Crystal record: CdScGaSe2Te2 (C2)

CdScGaSe2Te2 was built from CdInGaSe2Te2 (C2) by replacing In by Sc.

How was it computed?
Structure relaxed by r2SCAN in our DFT code. Also run on that structure: the hybrid HSE06 (our DFT code) and the hybrid r2SCAN50+SOC (our DFT code). Relaxed separately: PBEsol (our DFT code).

Computing times, on virtual CPUs of a shared AMD EPYC server
Method | k-points | One run
r2SCAN (our DFT code) | 5×5×6 | 2 min on 1 CPU
PBEsol (our DFT code) | 5×5×6 | 80 s on 1 CPU
mBJ (VASP) | 5×5×6 | not given
OFR2 (VASP) | 5×5×6 | not given
HSE06 (our DFT code) | 3×3×3 | 75 s on 1 CPU
r2SCAN50+SOC (our DFT code) | 3×3×3 | 7.7 min on 6 CPUs
One run is the wall time to compute the 7-atom cell from scratch, at fixed geometry with those k-points, plus any analysis of its bands, orbitals and charges, which differs between methods.

r2SCAN50 is a global hybrid on r2SCAN. r2SCAN50 typically makes a semiconductor's gap 2.2 eV too wide.

Where are the atoms?
The crystal is monoclinic (C2). Its primitive cell in fractional coordinates:
a, b, c = 7.194, 7.194, 6.327 Å; α, β, γ = 115.3°, 115.3°, 105.22°
Ga 0.7393 0.2607 0.5
Se 0.8592 0.6003 0.9633
Se 0.3997 0.1408 0.0367
Cd 0.9956 0.0044 0
Sc 0.5099 0.4901 0
Te 0.5881 0.8794 0.4848
Te 0.1206 0.4119 0.5152

Sc has 2 Se at 2.57 and 2 Te at 2.81 Å; Cd has 2 Se at 2.68 and 2 Te at 2.82 Å; Ga has 2 Se at 2.43 and 2 Te at 2.61 Å.

What does the calculation predict?
Property | Method and value
Band gap (eV) | r2SCAN gives 1.78, HSE06 gives 2.32, PBEsol gives 1.37, r2SCAN50+SOC gives 4.50
Formation energy (eV/atom) | r2SCAN gives −0.882, PBEsol gives −0.671
Volume per atom (Å³) | r2SCAN gives 32.07, PBEsol gives 30.59
Mean static permittivity | r2SCAN gives 10.3, PBEsol gives 11.7
Bulk modulus (GPa) | PBEsol gives 26
Harmonic-mean electron mass (m_e) | r2SCAN gives 0.651, PBEsol gives 0.571
Long-wavelength refractive index | r2SCAN gives 2.57, PBEsol gives 2.82
Shear modulus (GPa) | PBEsol gives 9

In r2SCAN the gap is indirect; the valence edge is mainly Te p.

What is known of its stability?
At 0 K, r2SCAN finds no imaginary vibration at the zone centre.